Relaxed structures: GaAl4As5

In GaAl4As5, one As atom in 15 (next to 3 Al and 1 Ga) was replaced by Si or S. All runs used one cell of 30 atoms, in which the atoms and the lattice relaxed.

GaAl4As5 (Cm), relaxed in PBEsol (GPAW):
{"group": "Cm", "cell": {"a": 6.961, "b": 20.104, "c": 4.02, "beta": 125.25}, "sites": [["Al", "4b", 0, 0.3999, 0], ["Al", "4b", 0.4997, 0.3, 0.9996], ["As", "2a", 0.2489, 0.5, 0.2489], ["As", "4b", 0.25, 0.2999, 0.25], ["As", "4b", 0.2508, 0.1002, 0.2508], ["Ga", "2a", 0.0002, 0, 0.0002]]}

Si substituting for As (next to 3 Al and 1 Ga) in GaAl4As5 (Cm), 1 in 15, relaxed in PBEsol (GPAW):
30
Lattice="-4.0212 0.0045 -5.693 -8.0209 -0.0061 5.6777 -2.0092 10.0705 -2.8554" pbc="T T T"
As -8.026 10.057 -7.119
Al -8.033 8.051 -5.7
As -6.026 4.031 -4.267
As -6.023 8.046 -4.28
As -10.046 8.053 -4.285
Al -6.021 2.008 -2.862
Al -10.041 6.042 -2.86
Ga -6.01 10.069 -2.864
Al -6.023 6.043 -2.847
As -8.035 2.013 -1.438
As -4.014 2.011 -1.432
As -12.045 6.049 -1.431
As -8.037 6.038 -1.433
As -4.012 6.035 -1.43
As -12.063 10.063 -1.438
Ga -8.035 0.002 -0.006
Al -12.042 4.008 -0.045
Al -8.03 4.023 -0.01
Al -4.003 4.021 -0.009
Al -12.028 8.065 -0.019
Al -8.033 8.056 -0.015
As -6.018 0 1.422
As -10.044 4.025 1.406
As -6.016 4.027 1.407
As -10.034 8.04 1.416
Al -10 2.013 2.826
Al -6.042 2.018 2.842
Al -10.021 6.032 2.828
Si -8.029 2.014 4.255
Ga -8.019 0.054 5.617

S substituting for As (next to 3 Al and 1 Ga) in GaAl4As5 (Cm), 1 in 15, relaxed in PBEsol (GPAW):
30
Lattice="-4.0028 0.0101 -5.6757 -8.0092 -0.0202 5.6781 -1.9929 10.0358 -2.8617" pbc="T T T"
Ga -5.996 9.992 -8.473
Al -7.988 8.029 -5.704
Al -4.014 8.014 -5.696
As -5.989 3.995 -4.291
As -9.993 8.021 -4.289
As -6.002 8.03 -4.268
As -6.025 0.02 -4.24
Al -10.004 6.031 -2.85
Al -5.985 6.013 -2.868
Al -2.014 6.03 -2.857
Al -6.002 2.022 -2.836
As -7.993 6.013 -1.452
As -8.025 2.014 -1.425
As -3.982 2.012 -1.416
As -12.011 5.982 -1.444
As -4.003 6.007 -1.429
Ga -8.001 -0.006 -0.019
Ga -4.027 0.008 0.013
Al -12.001 3.983 -0.026
Al -8.004 4.022 -0.02
Al -4.011 4.008 0.004
Al -7.989 8.011 -0.03
As -9.974 -0.003 1.449
As -10 3.983 1.402
As -6.022 4.01 1.421
As -9.997 8.015 1.38
As -6.034 0.007 1.451
Al -6.026 2.024 2.839
Al -9.987 2.01 2.852
S -8 2.01 4.239
